Computed properties of Co2Ni2Cu3Pd (Pmm2)

Co2Ni2Cu3Pd was modelled from CoNiCu2 (Pmm2; itself made from Co by substitution) by replacing 25% of the Cu by Pd in an ordered pattern.

Method
The geometry is from PBE (VASP, 500 eV cutoff) under symmetry constraints. Values from the machine-learned potential SevenNet-l3i5 follow a separate relaxation.

Computing times, on virtual CPUs of a shared server
Method | k-points | One run
PBE (VASP) | 14×10×4 | 3.8 min on 12 CPUs
SevenNet-l3i5 | n/a | 1 s on 1 CPU
One run is the wall time to compute the 8-atom cell from scratch, at fixed geometry with those k-points, plus any analysis of its bands, orbitals and charges, which differs between methods.

The density of states is a broadened average over interpolated bands, and can be 20% or more from the value at the Fermi level itself. The spins were started parallel, and another order may lie lower.

Structure
The crystal is orthorhombic (Pmm2). Its primitive cell in fractional coordinates:
a, b, c = 2.579, 3.559, 10.37 Å; α, β, γ = 90°, 90°, 90°
Co 0 0 0.0064
Co 0.5 0.5 0.1191
Ni 0.5 0.5 0.8881
Ni 0.5 0.5 0.6179
Pd 0 0 0.7525
Cu 0 0 0.4967
Cu 0.5 0.5 0.3718
Cu 0 0 0.2476

Properties
Property | PBE | SevenNet-l3i5
Formation energy (eV/atom) | 0.049 | 0.015
Spin moment per atom (μB) | 0.57 | n/a
Volume per atom (Å³) | 11.90 | 11.80
Bulk modulus (GPa) | n/a | 197
Density of states within 0.4 eV of E_F (states/eV per atom) | 1.03 | n/a

It has no band gap in PBE, and the states at the Fermi level are mainly Ni d and Co d. The force field EAM disagrees on the bulk modulus, giving 139 GPa.

Stability
At 0 K, SevenNet-l3i5 finds no imaginary vibration in a supercell of 64 atoms. In PBE it is unstable against its elements.